V2Mo2O7 (C2/m)

V2Mo2O7 was built from V2Ti2O7 (C2/m) by replacing Ti by Mo.

VASP relaxed the cell in r2SCAN, with PBE PAW potentials (O, V_sv, Mo_sv), a 520 eV cutoff, Gaussian smearing of 0.1 eV. A copy was also relaxed with PBEsol (VASP) and the machine-learned potential PET-OMat-S.

Computing times, on virtual CPUs of a shared Intel Xeon server
Method | k-points | One run
r2SCAN (VASP) | 6×6×6 | 4.1 min on 8 CPUs
PBEsol (VASP) | 6×6×6 | 3.1 min on 4 CPUs
HSE06 (VASP) | 4×4×4 | 54 min on 16 CPUs
PET-OMat-S | n/a | under 1 s on 1 CPU
One run is the wall time to compute the 11-atom cell from scratch, at fixed geometry with those k-points, plus any analysis of its bands, orbitals and charges, which differs between methods.

A machine-learned potential finds that this structure, once disturbed, distorts and gains at least 77 meV per atom. r2SCAN often misses the gap of magnetic compounds like this one. The spins were started parallel, and another order may lie lower.

Property | r2SCAN | PBEsol | PET-OMat-S
Formation energy (eV/atom) | −2.227 | −2.000 | n/a
Spin moment per atom (μB) | 0.37 | 0.37 | n/a
Volume per atom (Å³) | 12.32 | 12.10 | 13.71
Bulk modulus (GPa) | n/a | n/a | 118

It has no band gap in r2SCAN, and the states at the Fermi level are mainly V d and Mo d. PBEsol+DMFT in the program w2dynamics has no result, as it moved more charge than its fixed density allows.

At 0 K, PET-OMat-S finds it unstable, with imaginary vibration at the zone centre (down to 54i cm⁻¹).

The crystal is monoclinic (C2/m). Its primitive cell in extended XYZ format, in Å:
11
Lattice="2.9515 -4.3161 -0.1037 2.9515 4.3161 -0.1037 -0.9072 0 5.3493" pbc="T T T"
O -0.454 0 2.675
O 1.735 0 4.048
O 3.261 0 1.094
O 1.236 1.589 1.055
O 3.76 -1.589 4.086
O 3.76 1.589 4.086
O 1.236 -1.589 1.055
Mo 1.34 0 2.1
Mo 3.656 0 3.042
V 2.951 -1.626 -0.104
V 2.951 1.626 -0.104